Relaxed structures: InGaO3

In InGaO3, one In atom in 6 was replaced by Ni or Mo. All runs used one cell of 30 atoms, in which the atoms and the lattice relaxed.

Ni substituting for In in InGaO3 (P63/mmc), 1 in 6, spin-polarized, relaxed in r2SCAN (VASP):
{"group": "P-31m", "cell": {"a": 5.708, "c": 11.992}, "sites": [["Ga", "6k", 0, 0.3294, 0.2464], ["In", "1b", 0, 0, 0.5], ["In", "2c", "1/3", "2/3", 0], ["In", "2d", "1/3", "2/3", 0.5], ["Ni", "1a", 0, 0, 0], ["O", "2e", 0, 0, 0.2571], ["O", "4h", "1/3", "2/3", 0.2411], ["O", "6k", 0, 0.3086, 0.0828], ["O", "6k", 0, 0.3367, 0.4106]]}

Ni substituting for In in InGaO3 (P63/mmc), 1 in 6, spin-polarized, relaxed in PBEsol (Quantum ESPRESSO):
{"group": "P-31m", "cell": {"a": 5.7, "c": 11.951}, "sites": [["Ga", "6k", 0, 0.3292, 0.2459], ["In", "1b", 0, 0, 0.5], ["In", "2c", "1/3", "2/3", 0], ["In", "2d", "1/3", "2/3", 0.5], ["Ni", "1a", 0, 0, 0], ["O", "2e", 0, 0, 0.2581], ["O", "4h", "1/3", "2/3", 0.2396], ["O", "6k", 0, 0.3063, 0.0817], ["O", "6k", 0, 0.3371, 0.4109]]}

Ni substituting for In in InGaO3 (P63/mmc), 1 in 6, spin-polarized, relaxed in HSE06 (VASP):
{"group": "P-31m", "cell": {"a": 5.688, "c": 11.998}, "sites": [["Ga", "6k", 0, 0.3294, 0.2461], ["In", "1b", 0, 0, 0.5], ["In", "2c", "1/3", "2/3", 0], ["In", "2d", "1/3", "2/3", 0.5], ["Ni", "1a", 0, 0, 0], ["O", "2e", 0, 0, 0.2563], ["O", "4h", "1/3", "2/3", 0.241], ["O", "6k", 0, 0.3081, 0.0823], ["O", "6k", 0, 0.3364, 0.4107]]}

Mo substituting for In in InGaO3 (P63/mmc), 1 in 6, spin-polarized, relaxed in r2SCAN (VASP):
{"group": "P-31m", "cell": {"a": 5.762, "c": 12.03}, "sites": [["Ga", "6k", 0, 0.3321, 0.2486], ["In", "1b", 0, 0, 0.5], ["In", "2c", "1/3", "2/3", 0], ["In", "2d", "1/3", "2/3", 0.5], ["Mo", "1a", 0, 0, 0], ["O", "2e", 0, 0, 0.2525], ["O", "4h", "1/3", "2/3", 0.2461], ["O", "6k", 0, 0.3248, 0.0852], ["O", "6k", 0, 0.3346, 0.4119]]}

Mo substituting for In in InGaO3 (P63/mmc), 1 in 6, spin-polarized, relaxed in PBEsol (Quantum ESPRESSO):
{"group": "P-31m", "cell": {"a": 5.755, "c": 12.013}, "sites": [["Ga", "6k", 0, 0.3318, 0.249], ["In", "1b", 0, 0, 0.5], ["In", "2c", "1/3", "2/3", 0], ["In", "2d", "1/3", "2/3", 0.5], ["Mo", "1a", 0, 0, 0], ["O", "2e", 0, 0, 0.2534], ["O", "4h", "1/3", "2/3", 0.2433], ["O", "6k", 0, 0.3189, 0.0837], ["O", "6k", 0, 0.3354, 0.4122]]}

Mo substituting for In in InGaO3 (P63/mmc), 1 in 6, spin-polarized, relaxed in HSE06 (VASP):
{"group": "P-31m", "cell": {"a": 5.743, "c": 12.023}, "sites": [["Ga", "6k", 0, 0.3322, 0.2489], ["In", "1b", 0, 0, 0.5], ["In", "2c", "1/3", "2/3", 0], ["In", "2d", "1/3", "2/3", 0.5], ["Mo", "1a", 0, 0, 0], ["O", "2e", 0, 0, 0.2526], ["O", "4h", "1/3", "2/3", 0.2472], ["O", "6k", 0, 0.326, 0.0854], ["O", "6k", 0, 0.3344, 0.4124]]}
